Relaxed structures: SnSiO4

A uniaxial stress strained SnSiO4 along [010]. Positive strain is tensile. Indices refer to the conventional cell of the ordered crystal (C2). The atoms and the rest of the lattice relaxed, so that the only stress is the imposed one.

SnSiO4 (C2), -0.8% uniaxial strain along [010], relaxed in PBEsol (VASP):
{"group": "C2", "cell": {"a": 5.263, "b": 9.236, "c": 8.932, "beta": 90.85}, "sites": [["O", "2a", 0, 0.3646, 0], ["O", "2b", 0, 0.6488, 0.5], ["O", "4c", 0.1353, 0.6886, 0.7857], ["O", "4c", 0.1915, 0.294, 0.6703], ["O", "4c", 0.2468, 0.5143, 0.2787], ["Si", "4c", 0.1028, 0.662, 0.3309], ["Sn", "4c", 0.0992, 0.3344, 0.205]]}

SnSiO4 (C2), +0.8% uniaxial strain along [010], relaxed in PBEsol (VASP):
{"group": "C2", "cell": {"a": 5.241, "b": 9.385, "c": 8.874, "beta": 90.78}, "sites": [["O", "2a", 0, 0.3661, 0], ["O", "2b", 0, 0.6468, 0.5], ["O", "4c", 0.1296, 0.6924, 0.7876], ["O", "4c", 0.184, 0.2896, 0.6676], ["O", "4c", 0.2465, 0.5146, 0.2776], ["Si", "4c", 0.1062, 0.6612, 0.3305], ["Sn", "4c", 0.1033, 0.3357, 0.2055]]}

SnSiO4 (C2), +1.6% uniaxial strain along [010], relaxed in PBEsol (VASP):
{"group": "C2", "cell": {"a": 5.23, "b": 9.46, "c": 8.839, "beta": 90.72}, "sites": [["O", "2a", 0, 0.3668, 0], ["O", "2b", 0, 0.646, 0.5], ["O", "4c", 0.1253, 0.6945, 0.7889], ["O", "4c", 0.1791, 0.2873, 0.6659], ["O", "4c", 0.2471, 0.5148, 0.2771], ["Si", "4c", 0.1087, 0.6608, 0.3303], ["Sn", "4c", 0.1062, 0.3362, 0.2058]]}

SnSiO4 (C2), +1.6% uniaxial strain along [010], other dimensions held, relaxed in PBEsol (VASP):
{"group": "C2", "cell": {"a": 5.252, "b": 9.46, "c": 8.908, "beta": 90.84}, "sites": [["O", "2a", 0, 0.3664, 0], ["O", "2b", 0, 0.6478, 0.5], ["O", "4c", 0.1334, 0.6938, 0.7863], ["O", "4c", 0.186, 0.2876, 0.6691], ["O", "4c", 0.2389, 0.5145, 0.2776], ["Si", "4c", 0.1028, 0.6611, 0.3303], ["Sn", "4c", 0.1003, 0.336, 0.2055]]}
